Orthorhombic Ga7BAs4Sb4 from first principles

The starting structure is that of GaAs (F-43m), with 1/8 of the Ga replaced by B and 1/2 of the As replaced by Sb in one ordered arrangement.

How was it computed?
Our DFT code relaxed the cell in r2SCAN, with our DFT code's soft PAW datasets, plane waves to 500 eV, Gaussian smearing of 0.02 eV. A copy was also relaxed with PBEsol (our DFT code) and the machine-learned potential MACE-MPA-0.

Computing times, on virtual CPUs of a shared AMD EPYC server
Method | k-points | One run
r2SCAN (our DFT code) | 6×3×3 | 2.6 min on 1 CPU
r2SCAN (VASP) | 6×3×3 | not given
PBEsol (our DFT code) | 6×3×3 | 87 s on 1 CPU
r2SCAN+D3(BJ)-ATM (our DFT code) | 6×3×3 | 74 s on 1 CPU
HSE06 (our DFT code) | 3×2×2 | 83 s on 2 CPUs
HSE06 (VASP) | 3×2×2 | not given
MACE-MPA-0 | n/a | under 1 s on 1 CPU
One run is the wall time to compute the 16-atom cell from scratch, at fixed geometry with those k-points, plus any analysis of its bands, orbitals and charges, which differs between methods. Semilocal runs correct the energies, forces and stresses of HSE06 (our DFT code) and HSE06 (VASP) for a coarse k-mesh, and a single run's time leaves them out.

The hardness isn't simulated, but is estimated as 0.151 times the shear modulus, by Teter's empirical rule. In tests on known covalent crystals, that was typically within 20% of the measured hardness, and at times 50% off. It leaves out the hardening of real samples by alloying, dopants and other defects.

Where are the atoms?
The crystal is orthorhombic, Amm2 (No. 38), with a = 4.092 Å, b = 8.185 Å, c = 23.209 Å. Its sites are B 2b (1/2, 0, 0.6279); Ga 4d (0, 0.244, 0.2507), 2b (1/2, 0, 0.8851), 4d (0, 0.246, 0.4994), 2b (1/2, 0, 0.3740), 2b (1/2, 0, 0.1141); As 4e (1/2, 0.241, 0.4394), 2a (0, 0, 0.0545), 2a (0, 0, 0.3124); Sb 4e (1/2, 0.262, 0.1813), 2a (0, 0, 0.8173), 2a (0, 0, 0.5734).

What does the calculation predict?
Formation energy (eV/atom): r2SCAN gives −0.223, PBEsol gives −0.107, MACE-MPA-0 gives −0.139
Bulk modulus (GPa): PBEsol gives 63, MACE-MPA-0 gives 56
Vickers hardness estimate (GPa): PBEsol gives 6.0, MACE-MPA-0 gives 4.2
Shear modulus (GPa): PBEsol gives 39, MACE-MPA-0 gives 28

What is known of its stability?
At 0 K, PBEsol finds no imaginary vibration at the zone centre.